Computed properties of YMn2C2 (I4/mmm)

This crystal was modelled from YMn2B2 (I4/mmm) by replacing B by C.

Method
We optimised the atoms and lattice with plane-wave PBEsol in VASP, keeping the symmetry. We then ran LDA+SOC (VASP) on the result. For comparison we relaxed it with the machine-learned potential MACE-MPA-0.

Computing times, on virtual CPUs of a shared Intel Xeon server
Method | k-points | One run
PBEsol (VASP) | 11×11×11 | not given
LDA+SOC (VASP) | 11×11×11 | not given
r2SCAN (GPAW) | 11×11×11 | 7.4 min on 8 CPUs
MACE-MPA-0 | n/a | under 1 s on 1 CPU
PBEsol+DMFT (w2dynamics) | 14×14×14 | not given
One run is the wall time to compute the 5-atom cell from scratch, at fixed geometry with those k-points, plus any analysis of its bands, orbitals and charges, which differs between methods. DMFT's k-points and times are for primitive cells, which can have fewer atoms, and one run covers its bands and all the iterations of its loop.

The formation energy's elemental references include diamond-cubic C and antiferromagnetic fcc Mn. The anisotropy is the energy with the spins across an axis, as a mean over such directions, less that with them along it. Here that axis is the crystal's main axis of symmetry. It is the spin-orbit part alone, with no dipolar or shape energy, for a perfectly ordered crystal at 0 K, from the magnetic force theorem on a finer k-mesh than the one listed (in the first method, 19×19×19). In tests on 17 metals, PBEsol gave the measured sign for 16, but came within a factor of two for only 10. Bulk YMn2C2 was computed with parallel spins. At its relaxed geometry under PBEsol, the lower of two antiparallel starts ends within 15 meV per magnetic atom, so the true order is left open.

Properties
Property | Method and value
Formation energy (eV/atom) | PBEsol gives −0.312, MACE-MPA-0 gives −0.305
Spin moment per atom (μB) | PBEsol gives 0.19, LDA+SOC gives 0.11
Volume per atom (Å³) | PBEsol gives 11.44, MACE-MPA-0 gives 11.59
Magnetocrystalline anisotropy (positive for an easy axis), in meV/atom | PBEsol gives 0.020

It has no band gap in PBEsol, and the states at the Fermi level are mainly Mn d. r2SCAN in the program GPAW disagrees on the spin moment per atom, giving 0.60 μB. Dynamical mean-field theory (PBEsol+DMFT in w2dynamics; U = 6 eV and J = 0.76 eV on Mn d) describes the paramagnet at 600 K. Such results depend on U and J. The paramagnet is a Fermi liquid. It has a mass enhancement of 1.5 and no large unscreened d moment.

Stability
At 0 K, MACE-MPA-0 finds no imaginary vibration in a supercell of 40 atoms.

Structure
The crystal is tetragonal, I4/mmm (No. 139), with a = 3.467 Å, c = 9.515 Å. Its sites are C 4e (0, 0, 0.339); Mn 4d (0, 1/2, 1/4); Y 2a (0, 0, 0).